Relaxed structures: VS2

Biaxial strain was applied to VS2 in the (001) plane. Positive strain is tensile. The atoms and the rest of the lattice relaxed, so that the only stress is the imposed one.

VS2 (Pa-3), spin-polarized, unstable to distortion according to a learned potential, relaxed in PBEsol (GPAW):
{"group": "Pa-3", "cell": {"a": 5.76}, "sites": [["S", "8c", 0.1324, 0.6324, 0.8676], ["V", "4a", 0, 0, 0]]}

VS2 (Pa-3), -2% biaxial strain in the (001) plane, spin-polarized, relaxed in PBEsol (GPAW):
{"group": "Pbca", "cell": {"a": 5.645, "b": 5.645, "c": 5.838}, "sites": [["S", "8c", 0.1286, 0.6309, 0.8645], ["V", "4a", 0, 0, 0]]}

VS2 (Pa-3), -1% biaxial strain in the (001) plane, spin-polarized, relaxed in PBEsol (GPAW):
{"group": "Pbca", "cell": {"a": 5.702, "b": 5.702, "c": 5.797}, "sites": [["S", "8c", 0.1304, 0.6316, 0.8662], ["V", "4a", 0, 0, 0]]}

VS2 (Pa-3), +1% biaxial strain in the (001) plane, spin-polarized, relaxed in PBEsol (GPAW):
{"group": "Pbca", "cell": {"a": 5.722, "b": 5.817, "c": 5.817}, "sites": [["S", "8c", 0.1311, 0.6343, 0.8668], ["V", "4a", 0, 0, 0]]}

VS2 (Pa-3), +2% biaxial strain in the (001) plane, spin-polarized, relaxed in PBEsol (GPAW):
{"group": "Pbca", "cell": {"a": 5.685, "b": 5.875, "c": 5.875}, "sites": [["S", "8c", 0.1301, 0.6364, 0.8659], ["V", "4a", 0, 0, 0]]}

VS2 (Pa-3), +2% biaxial strain in the (001) plane, other dimensions held, spin-polarized, relaxed in PBEsol (GPAW):
{"group": "Pbca", "cell": {"a": 5.76, "b": 5.875, "c": 5.875}, "sites": [["S", "8c", 0.1317, 0.6354, 0.866], ["V", "4a", 0, 0, 0]]}
